Computed properties of TiSn3TeS7 (Pm)

TiSn3TeS7 was modelled from ZrSn3S8 (P2/m; itself made from SnS2 by substitution) by replacing 12.5% of the S by Te in an ordered pattern, then replacing Zr by Ti.

We optimised the atoms and lattice with plane-wave r2SCAN+D3(BJ) in VASP, keeping the symmetry. We then ran the hybrid HSE06+D3(BJ) (VASP) on the result. For comparison we relaxed it with rev-vdW-DF2 (VASP).

Computing times, on virtual CPUs of a shared Intel Xeon server
Method | k-points | One run
r2SCAN+D3(BJ) (VASP) | 4×9×4 | not given
r2SCAN+D3(BJ) (GPAW) | 4×9×4 | 5 min on 8 CPUs
rev-vdW-DF2 (VASP) | 4×9×4 | not given
HSE06+D3(BJ) (VASP) | 4×8×4 | not given
One run is the wall time to compute the 12-atom cell from scratch, at fixed geometry with those k-points, plus any analysis of its bands, orbitals and charges, which differs between methods. HSE06+D3(BJ) (VASP) takes its exact exchange from every second k-point along each axis.

The formation energy's elemental references include the S8 molecule. HSE06+D3(BJ) tends to make a metal's bands too wide and its moments too large, so a GGA is often nearer to measurement. The density of states is a broadened average over interpolated bands, and can be 20% or more from the value at the Fermi level itself.

The crystal is monoclinic (Pm). Its primitive cell in extended XYZ format, in Å:
12
Lattice="8.7711 0 -0.1066 0 3.6117 0 -0.29 0 8.937" pbc="T T T"
Te 4.348 1.806 6.074
S 3.925 1.806 2.535
S 6.99 0 4.052
S 6.186 0 0.269
S 0.31 1.806 2.012
S 8.297 1.806 6.815
S 2.258 0 8.701
S 1.498 0 4.756
Ti 8.588 1.806 4.272
Sn 6.554 0 6.683
Sn 2.105 0 2.284
Sn 4.358 1.806 0.007

Method | Formation energy (eV/atom) | Volume per atom (Å³) | Density of states within 0.4 eV of E_F (states/eV per atom)
r2SCAN+D3(BJ) | −0.715 | 23.58 | 0.15
HSE06+D3(BJ) | n/a | n/a | 0.09
rev-vdW-DF2 | −0.646 | 23.50 | 0.18

It has no band gap in r2SCAN+D3(BJ). It has none in HSE06+D3(BJ) either.